Relaxed structures: Cd2HgZn2S5

One point defect at a time was put into Cd2HgZn2S5: S vacancy (next to 3 Cd and 1 Zn); Cd vacancy (site 2 of 2); O interstitial. The perfect cell has 30 atoms. Its lattice was held, and the atoms relaxed.

Cd2HgZn2S5 (R3m), relaxed in r2SCAN:
{"group": "R3m", "cell": {"a": 4.005, "c": 49.874}, "sites": [["Cd", "3a", 0, 0, 0.137], ["Cd", "3a", 0, 0, 0.9952], ["Hg", "3a", 0, 0, 0.7321], ["S", "3a", 0, 0, 0.0864], ["S", "3a", 0, 0, 0.217], ["S", "3a", 0, 0, 0.4898], ["S", "3a", 0, 0, 0.6814], ["S", "3a", 0, 0, 0.9444], ["Zn", "3a", 0, 0, 0.2637], ["Zn", "3a", 0, 0, 0.5364]]}

Cd2HgZn2S5 (R3m), relaxed in PBEsol:
{"group": "R3m", "cell": {"a": 3.975, "c": 49.423}, "sites": [["Cd", "3a", 0, 0, 0.0047], ["Cd", "3a", 0, 0, 0.8632], ["Hg", "3a", 0, 0, 0.2679], ["S", "3a", 0, 0, 0.0556], ["S", "3a", 0, 0, 0.3185], ["S", "3a", 0, 0, 0.5104], ["S", "3a", 0, 0, 0.7831], ["S", "3a", 0, 0, 0.9137], ["Zn", "3a", 0, 0, 0.4636], ["Zn", "3a", 0, 0, 0.7361]]}

A neutral S vacancy (next to 3 Cd and 1 Zn) in Cd2HgZn2S5 (R3m), 30-atom cell, relaxed in r2SCAN:
29
Lattice="0 6.9366 0 -6.0073 3.4683 0 -2.0024 1.1561 16.6245" pbc="T T T"
Cd -1.998 3.47 0.217
Cd -4.009 6.939 0.217
Cd -6.007 10.4 0.217
S -2.002 3.472 2.81
S -4.002 6.935 2.81
S -6.01 10.403 2.81
Zn -2.002 1.17 3.504
Zn -4.017 4.617 3.504
Zn -5.995 8.086 3.505
S -4.002 4.626 5.885
S -6.011 8.095 5.886
S -2.002 8.089 5.885
Zn -2.003 5.781 6.253
Zn -4.005 2.312 6.7
Zn -6.007 5.78 6.7
S -4.005 2.312 8.985
S -6.007 5.78 8.985
Cd -3.574 4.873 9.67
Cd -2.002 7.595 9.67
Cd -6.438 8.342 9.669
S -2.003 1.159 12.241
S -4.007 4.623 12.241
S -6.004 8.091 12.241
Hg -2.002 3.498 13.286
Hg -3.979 6.922 13.288
Hg -6.033 10.39 13.286
S -6.003 3.471 15.867
S -2.002 3.463 15.867
S -4.009 6.939 15.868

A neutral S vacancy (next to 3 Cd and 1 Zn) in Cd2HgZn2S5 (R3m), 30-atom cell, relaxed in PBEsol:
29
Lattice="0 6.8849 0 -5.9625 3.4424 0 -1.9875 1.1475 16.4744" pbc="T T T"
Cd -1.983 3.443 0.213
Cd -3.981 6.889 0.213
Cd -5.961 10.323 0.213
S -1.987 3.443 2.779
S -3.976 6.885 2.779
S -5.963 10.327 2.779
Zn -1.988 1.153 3.473
Zn -3.98 4.587 3.473
Zn -5.958 8.03 3.475
S -3.974 4.591 5.841
S -5.964 8.033 5.843
S -1.988 8.031 5.841
Zn -1.988 5.738 6.286
Zn -3.975 2.295 6.633
Zn -5.963 5.737 6.633
S -3.975 2.295 8.916
S -5.963 5.737 8.916
Cd -3.55 4.836 9.572
Cd -1.988 7.542 9.572
Cd -6.386 8.277 9.572
S -3.974 4.591 12.123
S -5.961 8.031 12.122
S -1.988 8.031 12.123
Hg -1.986 3.467 13.158
Hg -3.952 6.872 13.166
Hg -5.983 10.314 13.158
S -5.958 3.445 15.711
S -1.988 3.437 15.711
S -3.98 6.888 15.717

A neutral Cd vacancy (site 2 of 2) in Cd2HgZn2S5 (R3m), 30-atom cell, spin-polarized, relaxed in r2SCAN:
29
Lattice="0 6.9366 0 -6.0073 3.4683 0 -2.0024 1.1561 16.6245" pbc="T T T"
Cd -6.006 3.468 0.134
Cd -4.005 6.936 0.134
S -6.007 3.469 2.717
S -4.005 6.936 2.717
S -2.003 3.469 2.786
Zn -2.003 1.178 3.385
Zn -3.985 4.613 3.391
Zn -6.027 8.082 3.385
S -4.007 4.626 5.772
S -6.006 8.094 5.764
S -2.003 8.091 5.764
Zn -4.001 2.31 6.456
Zn -6.015 5.785 6.456
Zn -1.999 5.778 6.456
S -6.019 5.787 8.81
S -1.991 5.788 8.81
S -4.005 9.235 8.81
Cd -2.003 1.156 9.829
Cd -4.005 4.625 9.764
Cd -6.008 8.093 9.829
S -4.004 4.624 12.3
S -2.002 1.156 12.37
S -6.007 8.092 12.37
Hg -5.984 3.481 13.524
Hg -2.025 3.481 13.525
Hg -4.005 6.91 13.524
S -5.843 3.562 15.961
S -2.167 3.563 15.962
S -4.004 6.747 15.961

A neutral Cd vacancy (site 2 of 2) in Cd2HgZn2S5 (R3m), 30-atom cell, spin-polarized, relaxed in PBEsol:
29
Lattice="0 6.8849 0 -5.9625 3.4424 0 -1.9875 1.1475 16.4744" pbc="T T T"
Cd -5.961 3.442 0.133
Cd -3.974 6.883 0.133
S -5.962 3.443 2.693
S -1.989 3.443 2.679
S -3.975 6.884 2.693
Zn -1.988 1.2 3.337
Zn -3.93 4.564 3.343
Zn -6.008 8.007 3.337
S -3.978 4.592 5.72
S -5.962 8.034 5.712
S -1.989 8.031 5.712
Zn -3.973 2.294 6.392
Zn -5.97 5.742 6.392
Zn -1.985 5.736 6.392
S -5.973 5.744 8.743
S -1.977 5.744 8.743
S -3.976 9.167 8.743
Cd -3.975 4.59 9.692
Cd -1.988 1.148 9.751
Cd -5.963 8.033 9.751
S -3.974 4.589 12.205
S -1.987 1.147 12.271
S -5.962 8.032 12.271
Hg -5.943 3.453 13.402
Hg -2.005 3.452 13.403
Hg -3.974 6.863 13.402
S -5.783 3.544 15.827
S -2.164 3.545 15.827
S -3.973 6.679 15.827

A neutral O interstitial in Cd2HgZn2S5 (R3m), 30-atom cell, relaxed in r2SCAN (doubtful: the cell, or its vacuum, may be too small for this result):
31
Lattice="0 6.9366 0 -6.0073 3.4683 0 -2.0024 1.1561 16.6245" pbc="T T T"
Cd -5.905 3.409 0.322
Cd -1.923 3.387 0.289
Cd -3.895 6.909 0.289
S -6.087 3.515 2.834
S -2.09 3.504 2.813
S -4.08 6.995 2.813
Zn -4.099 4.691 3.53
Zn -6.112 8.141 3.53
Zn -2.098 1.212 3.573
S -4.189 4.742 5.844
S -6.201 8.193 5.844
S -2.182 1.26 5.9
Zn -4.236 2.446 6.54
Zn -6.174 5.908 6.612
Zn -2.196 5.861 6.612
S -4.419 2.551 8.843
S -2.392 5.879 8.924
S -6.287 6.068 8.924
Cd -2.374 1.371 9.505
Cd -4.476 4.772 10.072
Cd -6.371 8.427 10.072
O -6.448 3.722 11.605
S -1.768 1.021 12.024
S -3.376 4.329 12.354
S -5.437 7.696 12.354
Hg -5.111 2.951 13.5
Hg -7.301 6.508 13.512
Hg -3.279 6.538 13.512
S -5.907 3.41 15.84
S -7.88 6.862 15.938
S -3.876 6.862 15.938

A neutral O interstitial in Cd2HgZn2S5 (R3m), 30-atom cell, relaxed in PBEsol (doubtful: the cell, or its vacuum, may be too small for this result):
31
Lattice="0 6.8849 0 -5.9625 3.4424 0 -1.9875 1.1475 16.4744" pbc="T T T"
Cd -5.867 3.387 0.315
Cd -1.898 3.363 0.288
Cd -3.862 6.847 0.288
S -6.023 3.477 2.808
S -2.055 3.468 2.791
S -4.031 6.931 2.791
Zn -2.06 1.189 3.53
Zn -4.046 4.643 3.489
Zn -6.044 8.067 3.489
S -2.147 1.24 5.847
S -4.138 4.697 5.794
S -6.137 8.12 5.794
Zn -4.181 2.414 6.467
Zn -2.159 5.809 6.547
Zn -6.11 5.85 6.547
S -4.381 2.53 8.758
S -2.36 5.832 8.849
S -6.231 6.012 8.849
Cd -2.355 1.36 9.419
Cd -4.421 4.731 9.967
Cd -6.308 8.348 9.967
O -6.418 3.706 11.53
S -1.794 1.036 11.912
S -3.393 4.315 12.251
S -5.433 7.666 12.251
Hg -5.121 2.956 13.404
Hg -7.312 6.498 13.372
Hg -3.321 6.526 13.372
S -5.861 3.384 15.727
S -7.821 6.813 15.795
S -3.848 6.809 15.795
